AlNbP2Cl2 (P2/m)

The starting structure is that of SnSe2 (P-3m1), with Sn replaced by equal parts of Al and Nb and Se replaced by equal parts of P and Cl in one ordered arrangement.

VASP relaxed the cell in PBEsol, with PBE PAW potentials (Al, P, Cl, Nb_sv), a 450 eV cutoff, Gaussian smearing of 0.1 eV.

Computing times, on virtual CPUs of a shared server
Method | k-points | One run
PBEsol (VASP) | 7×11×6 | 4.1 min on 1 CPU
r2SCAN+rVV10 (VASP) | 7×11×6 | 3.4 min on 4 CPUs
One run is the wall time to compute the 6-atom cell from scratch, at fixed geometry with those k-points, plus any analysis of its bands, orbitals and charges, which differs between methods.

A machine-learned potential finds that this structure, once disturbed, distorts and gains at least 36 meV per atom. The density of states is a broadened average over interpolated bands, and can be 20% or more from the value at the Fermi level itself. The formation energy's elemental references include orthorhombic P.

Property | PBEsol
Formation energy (eV/atom) | −0.508
Volume per atom (Å³) | 18.23
Density of states at E_F (states/eV per atom) | 0.54

It has no band gap in PBEsol, and the states at the Fermi level are mainly Nb d. With 9×14×7 k-points in place of 7×11×6, PBEsol gives a density of states at E_F of 0.60 states/eV per atom. The machine-learned potential SevenNet-l3i5 has no result, as it relaxes the crystal to another structure.

The crystal is monoclinic (P2/m). Its primitive cell in extended XYZ format, in Å:
6
Lattice="5.2119 0 -0.8708 0 3.2846 0 -0.9087 0 6.5401" pbc="T T T"
Al -0.454 1.642 3.27
P 3.127 0 3.375
P 1.176 0 2.294
Cl 0.523 1.642 5.384
Cl 3.78 1.642 0.285
Nb 0 0 0